Computed properties of Ti2Ir6B (Fm-3m)

This crystal was derived from Zr2Ir6B (Fm-3m) by replacing Zr by Ti.

The geometry is from r2SCAN (our DFT code, 500 eV cutoff) under symmetry constraints. Values from PBEsol (our DFT code) follow a separate relaxation.

Computing times, on virtual CPUs of a shared AMD EPYC server
Method | k-points | One run
r2SCAN (our DFT code) | 8×8×8 | 32 s on 1 CPU
PBEsol (our DFT code) | 8×8×8 | 18 s on 1 CPU
r2SCAN+SOC (VASP) | 8×8×8 | not given
MS-B86bl (VASP) | 8×8×8 | not given
HSE06 (our DFT code) | 8×8×8 | 28 s on 12 CPUs
HISS (our DFT code) | 8×8×8 | 30 s on 12 CPUs
One run is the wall time to compute the 9-atom cell from scratch, at fixed geometry with those k-points, plus any analysis of its bands, orbitals and charges, which differs between methods.

The resistivity is only the part that phonons cause in a perfect, ordered crystal, by the Boltzmann equation with harmonic phonons and no thermal expansion. In tests, half of 74 compounds measured 1.1 to 2 times r2SCAN's value, or 1.2 to 2.1 times PBEsol's, in part from their defects. A quarter measured more, carbides often several times as much, and a few about a third less than was computed. Spin-orbit coupling is left out, and can matter with Ir: in tests with Ta, W, Re, Ir and Pt, leaving it out put the resistivity 4 to 36% low.

{"space_group": "Fm-3m (No. 225)", "abc_angstrom": [7.898, 7.898, 7.898], "angles": [90, 90, 90], "sites": [["B", "4a", 0, 0, 0], ["Ti", "8c", 0.25, 0.25, 0.25], ["Ir", "24e", 0, 0, 0.2588]]}

At 0 K, r2SCAN finds no imaginary vibration in a supercell of 72 atoms.

Property | r2SCAN | PBEsol
Formation energy (eV/atom) | −0.761 | −0.704
Volume per atom (Å³) | 13.69 | 13.52
Resistivity from phonons at 300 K (mean over directions), in μΩ cm | 18.6 | 17.6
Bulk modulus (GPa) | n/a | 313

It has no band gap in r2SCAN, and the states at the Fermi level are mainly Ir d. It has none in HSE06 or HISS either.